Computed properties of Ti2AlO5 (Cmcm)

The starting structure is a calculated one from the Alexandria database (agm005950444).

Method
The geometry is from r2SCAN (our DFT code, 500 eV cutoff) under symmetry constraints. Single-point runs followed with the hybrid HSE06 (our DFT code) and BLYP+U (VASP; U = 3 eV on Ti d). Values from PBEsol (our DFT code) follow a separate relaxation.

Computing times, on virtual CPUs of a shared AMD EPYC server
Method | k-points | One run
r2SCAN (our DFT code) | 8×8×3 | 49 s on 1 CPU
r2SCAN (VASP) | 8×8×3 | not given
PBEsol (our DFT code) | 8×8×3 | 29 s on 1 CPU
BLYP+U (VASP) | 8×8×3 | not given
r2SCAN+D3(BJ) (our DFT code) | 8×8×3 | 38 s on 1 CPU
HSE06 (our DFT code) | 8×8×3 | 86 s on 6 CPUs
PBEsol+DMFT (w2dynamics) | 10×10×4 | not given
One run is the wall time to compute the 16-atom cell from scratch, at fixed geometry with those k-points, plus any analysis of its bands, orbitals and charges, which differs between methods. DMFT's k-points and times are for primitive cells, which can have fewer atoms, and one run covers its bands and all the iterations of its loop.

HSE06 tends to make a metal's bands too wide and its moments too large, so a GGA is often nearer to measurement. The density of states is a broadened average over interpolated bands, and can be 20% or more from the value at the Fermi level itself.

Structure
data_Ti2AlO5
_symmetry_space_group_name_H-M 'Cmcm'
_symmetry_Int_Tables_number 63
_cell_length_a 3.766
_cell_length_b 9.481
_cell_length_c 9.657
_cell_angle_alpha 90
_cell_angle_beta 90
_cell_angle_gamma 90
loop_
_atom_site_label
_atom_site_fract_x
_atom_site_fract_y
_atom_site_fract_z
O1 0 0.2627 0.25
O2 0 0.0485 0.6165
O3 0 0.6893 0.0891
Al1 0 0.1865 0.75
Ti1 0 0.1421 0.0635

Properties
Property | Method and value
Formation energy (eV/atom) | r2SCAN gives −3.247, PBEsol gives −3.058
Volume per atom (Å³) | r2SCAN gives 10.78, PBEsol gives 10.71
Bulk modulus (GPa) | PBEsol gives 190
Density of states within 0.4 eV of E_F (states/eV per atom) | r2SCAN gives 0.40, HSE06 gives 0.16, PBEsol gives 0.42, BLYP+U gives 0.30
Shear modulus (GPa) | PBEsol gives 81
Debye temperature from elasticity (K) | PBEsol gives 685
Highest phonon at Γ (cm⁻¹) | PBEsol gives 784

It has no band gap in r2SCAN, and the states at the Fermi level are mainly Ti d. It has none in HSE06 either. The machine-learned potential SevenNet-0 disagrees on the shear modulus, giving 59 GPa. Dynamical mean-field theory (PBEsol+DMFT in w2dynamics; U = 4.6 eV and J = 0.57 eV on Ti d; a static U of 8 eV on O p) describes the paramagnet at 600 K. Such results depend on U and J, and some true Mott insulators stay metals. The paramagnet is a Fermi liquid. It has a mass enhancement of 1.5 and no large unscreened d moment.

Stability
At 0 K, PBEsol finds no imaginary vibration at the zone centre.